Relaxed structures: CdAl2Se4

Biaxial strain was applied to CdAl2Se4 in the (001) plane. Positive strain is tensile. The atoms and the rest of the lattice relaxed, so that the only stress is the imposed one.

CdAl2Se4 (I-4), +0.8% biaxial strain in the (001) plane, relaxed in PBEsol (VASP):
{"group": "I-4", "cell": {"a": 5.789, "c": 10.635}, "sites": [["Al", "2b", 0, 0, 0.5], ["Al", "2d", 0, 0.5, 0.75], ["Cd", "2a", 0, 0, 0], ["Se", "8g", 0.2265, 0.7623, 0.3609]]}

CdAl2Se4 (I-4), +1.6% biaxial strain in the (001) plane, relaxed in PBEsol (VASP):
{"group": "I-4", "cell": {"a": 5.835, "c": 10.53}, "sites": [["Al", "2b", 0, 0, 0.5], ["Al", "2d", 0, 0.5, 0.75], ["Cd", "2a", 0, 0, 0], ["Se", "8g", 0.2277, 0.7637, 0.361]]}

CdAl2Se4 (I-4), +2.4% biaxial strain in the (001) plane, relaxed in PBEsol (VASP):
{"group": "I-4", "cell": {"a": 5.881, "c": 10.423}, "sites": [["Al", "2b", 0, 0, 0.5], ["Al", "2d", 0, 0.5, 0.75], ["Cd", "2a", 0, 0, 0], ["Se", "8g", 0.2289, 0.765, 0.361]]}

CdAl2Se4 (I-4), +2.4% biaxial strain in the (001) plane, other dimensions held, relaxed in PBEsol (VASP):
{"group": "I-4", "cell": {"a": 5.881, "c": 10.739}, "sites": [["Al", "2b", 0, 0, 0.5], ["Al", "2d", 0, 0.5, 0.75], ["Cd", "2a", 0, 0, 0], ["Se", "8g", 0.2313, 0.7678, 0.3632]]}
